Relaxed structures: Tl3VSe4

In Tl3VSe4, one Se atom in 16 was replaced by Cl or Te. All runs used one cell of 32 atoms, in which the atoms and the lattice relaxed.

Cl substituting for Se in Tl3VSe4 (I-43m), 1 in 16, spin-polarized, relaxed in r2SCAN (VASP):
{"group": "R3m", "cell": {"a": 11.154, "c": 26.742}, "sites": [["Cl", "3a", 0, 0, 0.167], ["Se", "3a", 0, 0, 0.4161], ["Se", "3a", 0, 0, 0.6649], ["Se", "3a", 0, 0, 0.9167], ["Se", "9b", 0.2197, 0.4394, 0.9465], ["Se", "9b", 0.2212, 0.4424, 0.4442], ["Se", "9b", 0.2214, 0.4428, 0.1955], ["Se", "9b", 0.2221, 0.4442, 0.6976], ["Tl", "9b", 0.0016, 0.5008, 0.9964], ["Tl", "9b", 0.0101, 0.5051, 0.4971], ["Tl", "9b", 0.1671, 0.3341, 0.5849], ["Tl", "9b", 0.1704, 0.3408, 0.0812], ["V", "3a", 0, 0, 0.0024], ["V", "3a", 0, 0, 0.2516], ["V", "3a", 0, 0, 0.5013], ["V", "3a", 0, 0, 0.7496]]}

Cl substituting for Se in Tl3VSe4 (I-43m), 1 in 16, spin-polarized, relaxed in PBEsol (VASP):
{"group": "R3m", "cell": {"a": 10.909, "c": 26.243}, "sites": [["Cl", "3a", 0, 0, 0.1665], ["Se", "3a", 0, 0, 0.4146], ["Se", "3a", 0, 0, 0.6633], ["Se", "3a", 0, 0, 0.9146], ["Se", "9b", 0.2185, 0.4371, 0.4442], ["Se", "9b", 0.2189, 0.4378, 0.9472], ["Se", "9b", 0.2191, 0.4383, 0.1958], ["Se", "9b", 0.22, 0.44, 0.6978], ["Tl", "9b", 0.0001, 0.5001, 0.2511], ["Tl", "9b", 0.0115, 0.5058, 0.4979], ["Tl", "9b", 0.1673, 0.3346, 0.3304], ["Tl", "9b", 0.1703, 0.3406, 0.0813], ["V", "3a", 0, 0, 0.0019], ["V", "3a", 0, 0, 0.2513], ["V", "3a", 0, 0, 0.5012], ["V", "3a", 0, 0, 0.7497]]}

Te substituting for Se in Tl3VSe4 (I-43m), 1 in 16, relaxed in r2SCAN (VASP):
{"group": "R3m", "cell": {"a": 11.045, "c": 27.511}, "sites": [["Se", "3a", 0, 0, 0.4162], ["Se", "3a", 0, 0, 0.6657], ["Se", "3a", 0, 0, 0.9151], ["Se", "9b", 0.221, 0.442, 0.9457], ["Se", "9b", 0.221, 0.4421, 0.6928], ["Se", "9b", 0.221, 0.4421, 0.1939], ["Se", "9b", 0.2212, 0.4423, 0.4436], ["Te", "3a", 0, 0, 0.1605], ["Tl", "9b", 0.0023, 0.5011, 0.0011], ["Tl", "9b", 0.0048, 0.5024, 0.7504], ["Tl", "9b", 0.0055, 0.5028, 0.2506], ["Tl", "9b", 0.0156, 0.5078, 0.5035], ["V", "3a", 0, 0, 0.252], ["V", "3a", 0, 0, 0.4991], ["V", "3a", 0, 0, 0.7486], ["V", "3a", 0, 0, 0.9981]]}

Te substituting for Se in Tl3VSe4 (I-43m), 1 in 16, relaxed in PBEsol (VASP):
{"group": "R3m", "cell": {"a": 10.804, "c": 26.932}, "sites": [["Se", "3a", 0, 0, 0.4144], ["Se", "3a", 0, 0, 0.664], ["Se", "3a", 0, 0, 0.9136], ["Se", "9b", 0.2188, 0.4376, 0.9461], ["Se", "9b", 0.2189, 0.4377, 0.1943], ["Se", "9b", 0.2189, 0.4378, 0.6935], ["Se", "9b", 0.219, 0.438, 0.4442], ["Te", "3a", 0, 0, 0.1589], ["Tl", "9b", 0.0024, 0.5012, 0.0011], ["Tl", "9b", 0.0043, 0.5021, 0.7504], ["Tl", "9b", 0.0054, 0.5027, 0.2507], ["Tl", "9b", 0.0154, 0.5077, 0.5037], ["V", "3a", 0, 0, 0.2518], ["V", "3a", 0, 0, 0.499], ["V", "3a", 0, 0, 0.7485], ["V", "3a", 0, 0, 0.9982]]}
